Relaxed structures: SnGeS2

In SnGeS2, a fraction x of the S atoms was replaced by Se. Every composition used one cell of 16 atoms with 8 of these sites, and the atoms and the lattice relaxed.

SnGeS2 (P21/c), relaxed in r2SCAN+rVV10 (VASP):
{"group": "P2_1/c", "cell": {"a": 7.546, "b": 4.453, "c": 10.875, "beta": 90.95}, "sites": [["Ge", "4e", 0.3757, 0.6494, 0.6298], ["S", "4e", 0.1327, 0.5006, 0.1497], ["S", "4e", 0.3866, 0.5172, 0.8472], ["Sn", "4e", 0.1335, 0.1244, 0.8879]]}

SnGeS2 (P21/c), relaxed in rev-vdW-DF2 (VASP):
{"group": "P2_1/c", "cell": {"a": 7.703, "b": 4.32, "c": 10.963, "beta": 91.07}, "sites": [["Ge", "4e", 0.3748, 0.6411, 0.6302], ["S", "4e", 0.1326, 0.0113, 0.6476], ["S", "4e", 0.3873, 0.5272, 0.8497], ["Sn", "4e", 0.1331, 0.1177, 0.8868]]}

Sn4Ge4SeS7 (P1), relaxed in rev-vdW-DF2 (VASP):
16
Lattice="-4.3419 0.0071 -0.0023 -0.004 -0.0815 -7.7464 0.018 -11.0113 -0.1133" pbc="T T T"
Ge -1.533 -7.032 -6.865
S -2.049 -9.441 -6.787
Ge -0.665 -1.452 -6.798
Se -0.149 -3.996 -6.709
S -4.21 -7.231 -5.023
Ge -3.716 -9.629 -4.946
S -2.299 -1.675 -4.936
Ge -2.727 -4.082 -4.8
S -2.119 -9.421 -3.07
Sn -1.636 -6.803 -3.05
S -0.042 -3.882 -2.989
Sn -0.518 -1.25 -2.974
Sn -3.813 -9.767 -1.013
S -4.278 -7.152 -1.001
Sn -2.639 -4.254 -1.006
S -2.231 -1.618 -0.931

SnGeSeS (Pc), relaxed in rev-vdW-DF2 (VASP):
{"group": "Pc", "cell": {"a": 7.891, "b": 4.4, "c": 11.158, "beta": 91.17}, "sites": [["Ge", "2a", 0.6228, 0.4056, 0.627], ["Ge", "2a", 0.8754, 0.1391, 0.3654], ["S", "2a", 0.3828, 0.2392, 0.1492], ["S", "2a", 0.862, 0.2238, 0.1504], ["Se", "2a", 0.1185, 0.2599, 0.8572], ["Se", "2a", 0.6379, 0.2732, 0.856], ["Sn", "2a", 0.1174, 0.3803, 0.6103], ["Sn", "2a", 0.3832, 0.1551, 0.3844]]}

Sn4Ge4Se7S (P1), relaxed in rev-vdW-DF2 (VASP):
16
Lattice="-4.401 -0.0106 0.0018 0.0029 -0.0919 -8.0579 -0.0264 -11.334 -0.1295" pbc="T T T"
Ge -1.621 -7.225 -7.071
Ge -0.535 -1.585 -7.097
Se -2.119 -9.768 -7.034
Se -0.112 -4.137 -6.993
S -4.346 -7.445 -5.217
Se -2.325 -1.705 -5.173
Ge -3.935 -9.848 -5.126
Ge -2.723 -4.25 -5.07
Se -2.174 -9.726 -3.185
Sn -1.713 -6.979 -3.217
Se -0.065 -4.078 -3.134
Sn -0.469 -1.31 -3.103
Sn -3.973 -10.053 -1.053
Se -4.352 -7.304 -1.025
Sn -2.657 -4.422 -1.005
Se -2.278 -1.658 -0.981

SnGeSe2 (P21/c), relaxed in r2SCAN+rVV10 (VASP):
{"group": "P2_1/c", "cell": {"a": 7.921, "b": 4.573, "c": 11.262, "beta": 90.99}, "sites": [["Ge", "4e", 0.3744, 0.6339, 0.6298], ["Se", "4e", 0.1319, 0.0005, 0.6471], ["Se", "4e", 0.3868, 0.515, 0.8521], ["Sn", "4e", 0.1322, 0.1132, 0.8886]]}

SnGeSe2 (P21/c), relaxed in rev-vdW-DF2 (VASP):
{"group": "P2_1/c", "cell": {"a": 8.107, "b": 4.409, "c": 11.379, "beta": 91.39}, "sites": [["Ge", "4e", 0.372, 0.6208, 0.6324], ["Se", "4e", 0.1315, 0.0148, 0.6445], ["Se", "4e", 0.3889, 0.5259, 0.8563], ["Sn", "4e", 0.1325, 0.1053, 0.8871]]}
